Relaxed structures: Ga5AlP2As4

One point defect at a time was put into Ga5AlP2As4: P vacancy (site 1 of 2); Ga vacancy (site 2 of 5); P interstitial. The perfect cell has 36 atoms. Its lattice was held, and the atoms relaxed.

Ga5AlP2As4 (P3m1), relaxed in r2SCAN+D3(BJ)-ATM:
{"group": "P3m1", "cell": {"a": 3.931, "c": 19.448}, "sites": [["Al", "1a", 0, 0, 0.8308], ["As", "1a", 0, 0, 0.0436], ["As", "1a", 0, 0, 0.7047], ["As", "1c", "2/3", "1/3", 0.2131], ["As", "1c", "2/3", "1/3", 0.8742], ["Ga", "1a", 0, 0, 0.1695], ["Ga", "1a", 0, 0, 0.4998], ["Ga", "1c", "2/3", "1/3", 0], ["Ga", "1c", "2/3", "1/3", 0.3392], ["Ga", "1c", "2/3", "1/3", 0.6603], ["P", "1a", 0, 0, 0.378], ["P", "1c", "2/3", "1/3", 0.5389]]}

A neutral P vacancy (site 1 of 2) in Ga5AlP2As4 (P3m1), 36-atom cell, spin-polarized, relaxed in r2SCAN:
{"group": "P31m", "cell": {"a": 6.834, "c": 19.532}, "sites": [["Al", "3c", 0, 0.3272, 0.827], ["As", "1a", 0, 0, 0.2133], ["As", "1a", 0, 0, 0.8751], ["As", "2b", "1/3", "2/3", 0.2165], ["As", "2b", "1/3", "2/3", 0.8699], ["As", "3c", 0, 0.3197, 0.6996], ["As", "3c", 0, 0.3357, 0.0434], ["Ga", "1a", 0, 0, 0.0012], ["Ga", "1a", 0, 0, 0.3398], ["Ga", "1a", 0, 0, 0.6339], ["Ga", "2b", "1/3", "2/3", 0.3444], ["Ga", "2b", "1/3", "2/3", 0.6624], ["Ga", "2b", "1/3", "2/3", 0.9974], ["Ga", "3c", 0, 0.3296, 0.506], ["Ga", "3c", 0, 0.3356, 0.1706], ["P", "2b", "1/3", "2/3", 0.5419], ["P", "3c", 0, 0.3282, 0.383]]}

A neutral P vacancy (site 1 of 2) in Ga5AlP2As4 (P3m1), 36-atom cell, spin-polarized, relaxed in PBEsol:
{"group": "P31m", "cell": {"a": 6.821, "c": 19.481}, "sites": [["Al", "3c", 0, 0.3249, 0.8259], ["As", "1a", 0, 0, 0.2132], ["As", "1a", 0, 0, 0.8762], ["As", "2b", "1/3", "2/3", 0.2178], ["As", "2b", "1/3", "2/3", 0.8687], ["As", "3c", 0, 0.3141, 0.6979], ["As", "3c", 0, 0.3369, 0.0436], ["Ga", "1a", 0, 0, 0.0024], ["Ga", "1a", 0, 0, 0.3399], ["Ga", "1a", 0, 0, 0.6261], ["Ga", "2b", "1/3", "2/3", 0.3462], ["Ga", "2b", "1/3", "2/3", 0.6628], ["Ga", "2b", "1/3", "2/3", 0.9965], ["Ga", "3c", 0, 0.3252, 0.5076], ["Ga", "3c", 0, 0.3367, 0.1711], ["P", "2b", "1/3", "2/3", 0.5423], ["P", "3c", 0, 0.3269, 0.3843]]}

A neutral P vacancy (site 1 of 2) in Ga5AlP2As4 (P3m1), 36-atom cell, spin-polarized, relaxed in r2SCAN+D3(BJ)-ATM:
{"group": "P31m", "cell": {"a": 6.808, "c": 19.448}, "sites": [["Al", "3c", 0, 0.3263, 0.8266], ["As", "1a", 0, 0, 0.2132], ["As", "1a", 0, 0, 0.8755], ["As", "2b", "1/3", "2/3", 0.2169], ["As", "2b", "1/3", "2/3", 0.8695], ["As", "3c", 0, 0.3176, 0.6991], ["As", "3c", 0, 0.3361, 0.0435], ["Ga", "1a", 0, 0, 0.0015], ["Ga", "1a", 0, 0, 0.3397], ["Ga", "1a", 0, 0, 0.6308], ["Ga", "2b", "1/3", "2/3", 0.345], ["Ga", "2b", "1/3", "2/3", 0.6626], ["Ga", "2b", "1/3", "2/3", 0.997], ["Ga", "3c", 0, 0.3271, 0.5067], ["Ga", "3c", 0, 0.3361, 0.1707], ["P", "2b", "1/3", "2/3", 0.542], ["P", "3c", 0, 0.3275, 0.3835]]}

A neutral Ga vacancy (site 2 of 5) in Ga5AlP2As4 (P3m1), 36-atom cell, relaxed in r2SCAN:
{"group": "P31m", "cell": {"a": 6.834, "c": 19.532}, "sites": [["Al", "3c", 0, 0.3343, 0.8305], ["As", "1a", 0, 0, 0.2282], ["As", "1a", 0, 0, 0.8735], ["As", "2b", "1/3", "2/3", 0.2137], ["As", "2b", "1/3", "2/3", 0.8751], ["As", "3c", 0, 0.3309, 0.0456], ["As", "3c", 0, 0.3339, 0.7038], ["Ga", "1a", 0, 0, 0.6581], ["Ga", "1a", 0, 0, 0.9996], ["Ga", "2b", "1/3", "2/3", 0.0019], ["Ga", "2b", "1/3", "2/3", 0.3409], ["Ga", "2b", "1/3", "2/3", 0.6577], ["Ga", "3c", 0, 0.3216, 0.1731], ["Ga", "3c", 0, 0.3327, 0.4951], ["P", "1a", 0, 0, 0.5372], ["P", "2b", "1/3", "2/3", 0.5364], ["P", "3c", 0, 0.3272, 0.3747]]}

A neutral Ga vacancy (site 2 of 5) in Ga5AlP2As4 (P3m1), 36-atom cell, relaxed in PBEsol:
{"group": "P31m", "cell": {"a": 6.821, "c": 19.481}, "sites": [["Al", "3c", 0, 0.3354, 0.8301], ["As", "1a", 0, 0, 0.2365], ["As", "1a", 0, 0, 0.873], ["As", "2b", "1/3", "2/3", 0.2143], ["As", "2b", "1/3", "2/3", 0.876], ["As", "3c", 0, 0.3293, 0.047], ["As", "3c", 0, 0.3347, 0.7028], ["Ga", "1a", 0, 0, 0.6576], ["Ga", "1a", 0, 0, 0.9991], ["Ga", "2b", "1/3", "2/3", 0.0033], ["Ga", "2b", "1/3", "2/3", 0.3418], ["Ga", "2b", "1/3", "2/3", 0.656], ["Ga", "3c", 0, 0.3163, 0.1748], ["Ga", "3c", 0, 0.3314, 0.4934], ["P", "1a", 0, 0, 0.5365], ["P", "2b", "1/3", "2/3", 0.5343], ["P", "3c", 0, 0.3188, 0.3726]]}

A neutral Ga vacancy (site 2 of 5) in Ga5AlP2As4 (P3m1), 36-atom cell, relaxed in r2SCAN+D3(BJ)-ATM:
{"group": "P31m", "cell": {"a": 6.808, "c": 19.448}, "sites": [["Al", "3c", 0, 0.3346, 0.8305], ["As", "1a", 0, 0, 0.2298], ["As", "1a", 0, 0, 0.8734], ["As", "2b", "1/3", "2/3", 0.2137], ["As", "2b", "1/3", "2/3", 0.8754], ["As", "3c", 0, 0.3305, 0.0459], ["As", "3c", 0, 0.3342, 0.7037], ["Ga", "1a", 0, 0, 0.6582], ["Ga", "1a", 0, 0, 0.9994], ["Ga", "2b", "1/3", "2/3", 0.0022], ["Ga", "2b", "1/3", "2/3", 0.341], ["Ga", "2b", "1/3", "2/3", 0.6574], ["Ga", "3c", 0, 0.3205, 0.1734], ["Ga", "3c", 0, 0.3321, 0.4947], ["P", "1a", 0, 0, 0.5372], ["P", "2b", "1/3", "2/3", 0.5359], ["P", "3c", 0, 0.3244, 0.3742]]}

A neutral P interstitial in Ga5AlP2As4 (P3m1), 36-atom cell, relaxed in r2SCAN:
37
Lattice="-5.9182 -3.4168 0 0 6.8337 0 0 0 -19.5319" pbc="T T T"
Ga -1.955 1.195 -19.523
As -3.873 -2.229 -17.1
As -5.87 1.118 -17.136
As -1.907 1.168 -17.068
Al -5.814 3.379 -16.297
Al -3.898 0.035 -16.224
Al -1.925 3.445 -16.225
As -1.225 -0.503 -14.137
P -4.83 2.912 -14.115
As -4.118 -0.099 -13.737
As -1.896 3.335 -13.732
Ga -2.214 1.145 -12.767
Ga -3.848 4.524 -12.825
Ga -0.026 4.521 -12.787
P -3.966 -2.233 -10.485
P -0.023 4.626 -10.464
P -2.008 1.189 -10.449
Ga -3.971 0.044 -9.707
Ga -0.019 0.062 -9.721
Ga -2.002 3.473 -9.709
P -0.009 0.046 -7.355
P -3.961 0.042 -7.344
P -1.98 3.465 -7.345
Ga -3.957 -2.235 -6.591
Ga -1.979 1.183 -6.6
Ga -0.009 4.606 -6.59
As -1.959 1.183 -4.155
As -3.941 -2.234 -4.147
As -5.908 1.191 -4.145
Ga -5.909 -3.368 -3.285
Ga -3.931 0.048 -3.313
Ga -1.963 3.461 -3.315
As -3.912 0.049 -0.872
As -1.951 3.458 -0.875
As -5.894 -3.365 -0.837
Ga -3.904 -2.221 -0.016
Ga -5.893 1.169 -0.039

A neutral P interstitial in Ga5AlP2As4 (P3m1), 36-atom cell, relaxed in PBEsol:
37
Lattice="-5.9071 -3.4105 0 0 6.821 0 0 0 -19.4809" pbc="T T T"
Ga -1.951 1.2 -19.463
As -3.85 -2.181 -17.05
As -5.851 1.145 -17.094
As -1.896 1.204 -17.01
Al -5.788 3.412 -16.271
Al -3.881 0.079 -16.157
Al -1.914 3.481 -16.16
As -1.263 -0.563 -14.157
P -4.796 2.84 -14.115
As -4.125 -0.116 -13.687
As -1.901 3.31 -13.682
Ga -3.877 4.481 -12.797
Ga -2.192 1.102 -12.738
Ga -0.039 4.528 -12.734
P -3.967 -2.24 -10.458
P -2.001 1.175 -10.421
P -0.025 4.615 -10.418
Ga -3.963 0.034 -9.688
Ga -0.02 0.058 -9.683
Ga -2.004 3.457 -9.69
P -3.954 0.036 -7.327
P -0.01 0.041 -7.328
P -1.979 3.453 -7.329
Ga -3.949 -2.235 -6.578
Ga -1.978 1.176 -6.588
Ga -0.01 4.59 -6.578
As -3.931 -2.225 -4.138
As -5.895 1.193 -4.135
As -1.952 1.185 -4.148
Ga -5.896 -3.356 -3.275
Ga -3.92 0.053 -3.307
Ga -1.957 3.458 -3.309
As -3.901 0.056 -0.87
As -1.946 3.455 -0.873
As -5.882 -3.351 -0.83
Ga -3.892 -2.209 -0.013
Ga -5.88 1.172 -0.042

A neutral P interstitial in Ga5AlP2As4 (P3m1), 36-atom cell, relaxed in r2SCAN+D3(BJ)-ATM:
37
Lattice="-5.8958 -3.4039 0 0 6.8078 0 0 0 -19.4482" pbc="T T T"
Ga -1.948 1.191 -19.438
As -5.847 1.119 -17.064
As -3.856 -2.213 -17.026
As -1.901 1.171 -16.994
Al -3.883 0.043 -16.151
Al -5.792 3.375 -16.232
Al -1.917 3.439 -16.152
As -1.225 -0.511 -14.086
P -4.807 2.89 -14.062
As -4.104 -0.106 -13.678
As -1.887 3.315 -13.672
Ga -3.837 4.499 -12.77
Ga -2.203 1.132 -12.712
Ga -0.026 4.504 -12.73
P -3.952 -2.226 -10.439
P -1.999 1.183 -10.404
P -0.022 4.608 -10.417
Ga -3.955 0.043 -9.666
Ga -0.019 0.061 -9.678
Ga -1.994 3.459 -9.669
P -3.946 0.041 -7.312
P -0.009 0.045 -7.322
P -1.973 3.451 -7.313
Ga -3.942 -2.227 -6.563
Ga -1.972 1.177 -6.572
Ga -0.009 4.587 -6.562
As -3.926 -2.222 -4.129
As -5.886 1.19 -4.126
As -1.951 1.181 -4.137
Ga -5.887 -3.352 -3.27
Ga -3.915 0.051 -3.298
Ga -1.956 3.451 -3.301
As -3.897 0.05 -0.868
As -1.944 3.445 -0.871
As -5.872 -3.351 -0.832
Ga -3.889 -2.212 -0.014
Ga -5.871 1.164 -0.04
